Relaxed structures: Fe2GeO4

In Fe2GeO4, every O atom was replaced by C, N or S. Each began in the structure of Fe2GeO4, and the atoms and the lattice relaxed within its symmetry.

Fe2GeC4 (Fd-3m), held on the lattice of Fe2GeO4, spin-polarized, relaxed in PBEsol (Quantum ESPRESSO):
{"group": "Fd-3m", "origin": 2, "cell": {"a": 8.344}, "sites": [["C", "32e", 0.0102, 0.0102, 0.2398], ["Fe", "16c", 0, 0, 0], ["Ge", "8b", 0.125, 0.125, 0.625]]}
